Relaxed structures: TaPtS2Se2

One point defect at a time was put into TaPtS2Se2: Se vacancy (next to 3 Pt); Ta vacancy; Pt-on-Ta antisite. The perfect cell has 24 atoms. Its lattice was held, and the atoms relaxed.

A neutral Se vacancy (next to 3 Pt) in TaPtS2Se2 (P3m1), 24-atom cell, relaxed in r2SCAN+rVV10:
{"group": "P3m1", "cell": {"a": 7.058, "c": 11.661}, "sites": [["Pt", "1a", 0, 0, 0.5148], ["Pt", "3d", 0.009, 0.5045, 0.514], ["S", "1b", "1/3", "2/3", 0.8642], ["S", "1c", "2/3", "1/3", 0.6089], ["S", "3d", 0.1687, 0.3375, 0.6196], ["S", "3d", 0.3339, 0.1669, 0.8636], ["Se", "1c", "2/3", "1/3", 0.1264], ["Se", "3d", 0.1668, 0.3335, 0.127], ["Se", "3d", 0.3306, 0.1653, 0.3926], ["Ta", "1a", 0, 0, 0.9864], ["Ta", "3d", 0.0004, 0.5002, 0.9866]]}

A neutral Se vacancy (next to 3 Pt) in TaPtS2Se2 (P3m1), 24-atom cell, relaxed in rVV10:
{"group": "P3m1", "cell": {"a": 7.183, "c": 11.57}, "sites": [["Pt", "1c", "2/3", "1/3", 0.5139], ["Pt", "3d", 0.162, 0.3239, 0.5135], ["S", "1a", 0, 0, 0.8624], ["S", "1b", "1/3", "2/3", 0.6116], ["S", "3d", 0.0007, 0.5004, 0.8619], ["S", "3d", 0.3292, 0.1646, 0.6215], ["Se", "1b", "1/3", "2/3", 0.1297], ["Se", "3d", 0.3331, 0.1666, 0.1304], ["Se", "3d", 0.5011, 0.0021, 0.3885], ["Ta", "1c", "2/3", "1/3", 0.9861], ["Ta", "3d", 0.1663, 0.3327, 0.9866]]}

A neutral Ta vacancy in TaPtS2Se2 (P3m1), 24-atom cell, relaxed in r2SCAN+rVV10:
{"group": "P3m1", "cell": {"a": 7.058, "c": 11.661}, "sites": [["Pt", "1a", 0, 0, 0.5134], ["Pt", "3d", 0.5, 0, 0.5135], ["S", "1b", "1/3", "2/3", 0.8621], ["S", "1c", "2/3", "1/3", 0.6223], ["S", "3d", 0.1666, 0.3332, 0.6213], ["S", "3d", 0.3368, 0.1684, 0.872], ["Se", "1b", "1/3", "2/3", 0.3929], ["Se", "1c", "2/3", "1/3", 0.1252], ["Se", "3d", 0.1732, 0.3463, 0.1199], ["Se", "3d", 0.3335, 0.1668, 0.3937], ["Ta", "3d", 0.5026, 0.0052, 0.9791]]}

A neutral Ta vacancy in TaPtS2Se2 (P3m1), 24-atom cell, relaxed in rVV10:
{"group": "P3m1", "cell": {"a": 7.183, "c": 11.57}, "sites": [["Pt", "1a", 0, 0, 0.5126], ["Pt", "3d", 0.5, 0, 0.5127], ["S", "1b", "1/3", "2/3", 0.8618], ["S", "1c", "2/3", "1/3", 0.6245], ["S", "3d", 0.1666, 0.3333, 0.6233], ["S", "3d", 0.3382, 0.1691, 0.8709], ["Se", "1b", "1/3", "2/3", 0.3877], ["Se", "1c", "2/3", "1/3", 0.1297], ["Se", "3d", 0.1719, 0.3438, 0.1236], ["Se", "3d", 0.3334, 0.1667, 0.3893], ["Ta", "3d", 0.5028, 0.0056, 0.9798]]}

A neutral Pt-on-Ta antisite in TaPtS2Se2 (P3m1), 24-atom cell, relaxed in r2SCAN+rVV10:
24
Lattice="7.0577 0 0 -3.5289 6.1122 0 0 0 11.6611" pbc="T T T"
Se 1.889 5.164 1.225
Se 3.476 2.016 1.457
Se -0.027 2.134 1.494
Se -1.677 5.022 1.505
Se 1.74 1.013 4.588
Se 5.26 1.004 4.58
Se -0.014 4.074 4.583
Se 3.493 4.066 4.58
Pt 1.739 3.048 5.989
Pt 5.267 3.049 5.97
Pt -0.027 6.107 5.988
Pt 3.5 6.104 5.978
S -0.035 2.029 7.236
S 3.514 2.037 7.246
S -1.796 5.08 7.235
S 1.739 5.088 7.246
S 1.871 1.081 9.93
S -0.074 4.04 10.072
S 5.347 0.967 10.222
S 3.494 4.143 10.198
Ta 5.202 3.027 11.391
Ta 3.381 0.007 11.488
Pt 0.249 0.127 11.509
Ta 1.684 2.921 11.49

A neutral Pt-on-Ta antisite in TaPtS2Se2 (P3m1), 24-atom cell, relaxed in rVV10:
24
Lattice="7.1831 0 0 -3.5916 6.2208 0 0 0 11.5703" pbc="T T T"
Se 1.922 5.241 1.248
Se 3.538 2.058 1.487
Se -0.032 2.167 1.523
Se -1.668 5.089 1.555
Se 1.767 1.036 4.51
Se 5.349 1.025 4.5
Se -0.014 4.15 4.503
Se 3.551 4.142 4.501
Pt 1.767 3.106 5.943
Pt 5.357 3.106 5.921
Pt -0.031 6.219 5.94
Pt 3.558 6.216 5.929
S -0.039 2.068 7.207
S 3.575 2.077 7.219
S -1.832 5.174 7.205
S 1.766 5.183 7.218
S 1.927 1.105 9.819
S -0.076 4.116 9.978
S 5.437 1.004 10.139
S 3.541 4.187 10.066
Ta 5.275 3.11 11.287
Ta 3.442 0.011 11.402
Pt 0.291 0.106 11.419
Ta 1.701 2.953 11.412
